Relaxed structures: CdZn2S2Se

In CdZn2S2Se, one Zn atom in 8 (next to 3 S and 1 Se) was replaced by Al, In or Au. All runs used one cell of 24 atoms, in which the atoms and the lattice relaxed.

CdZn2S2Se (P3m1), relaxed in PBEsol (VASP):
{"group": "P3m1", "cell": {"a": 3.959, "c": 9.765}, "sites": [["Cd", "1b", "1/3", "2/3", 0.6706], ["S", "1b", "1/3", "2/3", 0.9285], ["S", "1c", "2/3", "1/3", 0.57], ["Se", "1a", 0, 0, 0.2484], ["Zn", "1a", 0, 0, 0.9986], ["Zn", "1c", "2/3", "1/3", 0.3339]]}

Al substituting for Zn (next to 3 S and 1 Se) in CdZn2S2Se (P3m1), 1 in 8, relaxed in PBEsol (VASP):
{"group": "P3m1", "cell": {"a": 7.972, "c": 9.804}, "sites": [["Al", "1a", 0, 0, 0.0041], ["Cd", "1c", "2/3", "1/3", 0.3325], ["Cd", "3d", 0.1652, 0.3304, 0.3311], ["S", "1b", "1/3", "2/3", 0.4251], ["S", "1c", "2/3", "1/3", 0.0735], ["S", "3d", 0.1634, 0.3267, 0.0694], ["S", "3d", 0.3329, 0.1665, 0.4317], ["Se", "1a", 0, 0, 0.7549], ["Se", "3d", 0.002, 0.501, 0.7505], ["Zn", "1b", "1/3", "2/3", 0.6612], ["Zn", "3d", 0.3375, 0.1688, 0.667], ["Zn", "3d", 0.5032, 0.0063, 0.9998]]}

In substituting for Zn (next to 3 S and 1 Se) in CdZn2S2Se (P3m1), 1 in 8, spin-polarized, relaxed in PBEsol (VASP):
{"group": "P3m1", "cell": {"a": 8.035, "c": 9.83}, "sites": [["Cd", "1c", "2/3", "1/3", 0.3249], ["Cd", "3d", 0.1687, 0.3373, 0.3366], ["In", "1a", 0, 0, 0.0057], ["S", "1b", "1/3", "2/3", 0.4376], ["S", "1c", "2/3", "1/3", 0.0677], ["S", "3d", 0.1793, 0.3586, 0.0785], ["S", "3d", 0.3361, 0.168, 0.4257], ["Se", "1a", 0, 0, 0.7327], ["Se", "3d", 0.5007, 0.0013, 0.7508], ["Zn", "1b", "1/3", "2/3", 0.6718], ["Zn", "3d", 0.3392, 0.1696, 0.6613], ["Zn", "3d", 0.5009, 0.0018, 0.0003]]}

Au substituting for Zn (next to 3 S and 1 Se) in CdZn2S2Se (P3m1), 1 in 8, spin-polarized, relaxed in PBEsol (VASP):
{"group": "P3m1", "cell": {"a": 7.952, "c": 9.753}, "sites": [["Au", "1a", 0, 0, 0.0108], ["Cd", "1c", "2/3", "1/3", 0.3276], ["Cd", "3d", 0.1679, 0.3358, 0.3295], ["S", "1b", "1/3", "2/3", 0.4333], ["S", "1c", "2/3", "1/3", 0.0696], ["S", "3d", 0.1725, 0.345, 0.0727], ["S", "3d", 0.3332, 0.1666, 0.4275], ["Se", "1a", 0, 0, 0.7455], ["Se", "3d", 0.5005, 0.0011, 0.7513], ["Zn", "1b", "1/3", "2/3", 0.6694], ["Zn", "3d", 0.0015, 0.5007, 0.0026], ["Zn", "3d", 0.3339, 0.167, 0.6643]]}
